Relaxed structures: Na2CdSiO4

One point defect at a time was put into Na2CdSiO4: O vacancy (site 2 of 2); He interstitial. The perfect cell has 32 atoms. Its lattice was held, and the atoms relaxed.

A neutral He interstitial in Na2CdSiO4 (C2221), 32-atom cell, relaxed in r2SCAN (VASP):
33
Lattice="0 -7.8113 0 -8.1849 0 0 4.0924 -3.9056 -7.0535" pbc="T T T"
Na -2.382 -7.884 -6.953
Na 1.455 -3.999 -7.02
Cd -1.74 -3.929 -6.954
O -0.137 -10.242 -6.607
O -4.064 -6.329 -6.609
O 1.549 -8.624 -5.294
Si -4.222 -5.416 -5.25
O -3.179 -4.152 -5.332
Na -4.528 -10.166 -5.228
Si 0.068 -9.365 -5.234
O -1.085 -8.211 -5.157
Na 0.434 -6.389 -5.249
O 2.418 -4.838 -5.194
He -1.545 -5.864 -5.129
O -3.947 -6.284 -3.881
O -0.009 -2.462 -3.87
Na -1.758 -3.952 -3.568
Cd -2.451 -7.898 -3.517
Na -5.63 -7.813 -3.444
Cd 1.479 -4.01 -3.406
O -4.044 -9.377 -3.072
O -0.075 -5.517 -3.072
O -5.388 -3.528 -1.805
O -6.922 -7.411 -1.726
O -1.386 -7.384 -1.69
Si -0.05 -6.422 -1.708
Na -4.032 -5.437 -1.71
Si -4.127 -2.477 -1.71
Na -0.051 -1.539 -1.719
O -2.769 -3.408 -1.632
O 0.003 -5.506 -0.347
O -4.289 -1.592 -0.341
Cd -1.5 -3.951 -0.006

A neutral He interstitial in Na2CdSiO4 (C2221), 32-atom cell, relaxed in PBEsol (VASP):
33
Lattice="0 -7.8495 0 -8.2054 0 0 4.1027 -3.9247 -7.0577" pbc="T T T"
Na -2.39 -7.92 -6.962
Na 1.465 -4.016 -7.031
Cd -1.744 -3.943 -6.962
O -0.149 -10.302 -6.615
O -4.096 -6.371 -6.623
O 1.543 -8.663 -5.306
Na 0.436 -6.429 -5.256
Si -4.231 -5.454 -5.255
O -3.169 -4.193 -5.344
Na -4.524 -10.24 -5.226
Si 0.063 -9.422 -5.234
O 2.432 -4.849 -5.191
O -1.105 -8.269 -5.147
He -1.564 -5.923 -5.135
O -3.955 -6.328 -3.879
O 0.009 -2.483 -3.862
Na -1.759 -3.963 -3.56
Cd -2.463 -7.931 -3.518
Na -5.648 -7.86 -3.446
Cd 1.493 -4.029 -3.41
O -4.038 -9.416 -3.082
O -0.056 -5.53 -3.083
O -5.4 -3.536 -1.815
O -6.939 -7.438 -1.716
O -1.398 -7.399 -1.708
Si -0.05 -6.439 -1.712
Na -4.032 -5.457 -1.707
Si -4.136 -2.476 -1.709
Na -0.054 -1.537 -1.723
O -2.77 -3.41 -1.617
O -0.011 -5.524 -0.339
O -4.314 -1.584 -0.336
Cd -1.508 -3.977 0
